Relaxed structures: Cd5Hg3S7Se

In Cd5Hg3S7Se, every Hg atom was replaced by Mg or Zn. Each began in the structure of Cd5Hg3S7Se, and the atoms and the lattice relaxed within its symmetry.

Cd5Hg3S7Se (R3m), relaxed in PBE+D3 (CP2K):
{"group": "R3m", "cell": {"a": 4.19, "c": 82.16}, "sites": [["Cd", "3a", 0, 0, 0.1259], ["Cd", "3a", 0, 0, 0.25], ["Cd", "3a", 0, 0, 0.373], ["Cd", "3a", 0, 0, 0.6244], ["Cd", "3a", 0, 0, 0.9987], ["Hg", "3a", 0, 0, 0.5007], ["Hg", "3a", 0, 0, 0.7518], ["Hg", "3a", 0, 0, 0.8756], ["S", "3a", 0, 0, 0.0297], ["S", "3a", 0, 0, 0.1569], ["S", "3a", 0, 0, 0.2811], ["S", "3a", 0, 0, 0.5318], ["S", "3a", 0, 0, 0.6554], ["S", "3a", 0, 0, 0.7828], ["S", "3a", 0, 0, 0.9069], ["Se", "3a", 0, 0, 0.4053]]}

Cd5Zn3S7Se (R3m), relaxed in PBE+D3 (CP2K):
{"group": "R3m", "cell": {"a": 4.042, "c": 79.917}, "sites": [["Cd", "3a", 0, 0, 0.3768], ["Cd", "3a", 0, 0, 0.623], ["Cd", "3a", 0, 0, 0.7537], ["Cd", "3a", 0, 0, 0.8722], ["Cd", "3a", 0, 0, 0.9999], ["S", "3a", 0, 0, 0.0987], ["S", "3a", 0, 0, 0.2173], ["S", "3a", 0, 0, 0.3452], ["S", "3a", 0, 0, 0.4695], ["S", "3a", 0, 0, 0.722], ["S", "3a", 0, 0, 0.8405], ["S", "3a", 0, 0, 0.9683], ["Se", "3a", 0, 0, 0.59], ["Zn", "3a", 0, 0, 0.1279], ["Zn", "3a", 0, 0, 0.2464], ["Zn", "3a", 0, 0, 0.4987]]}
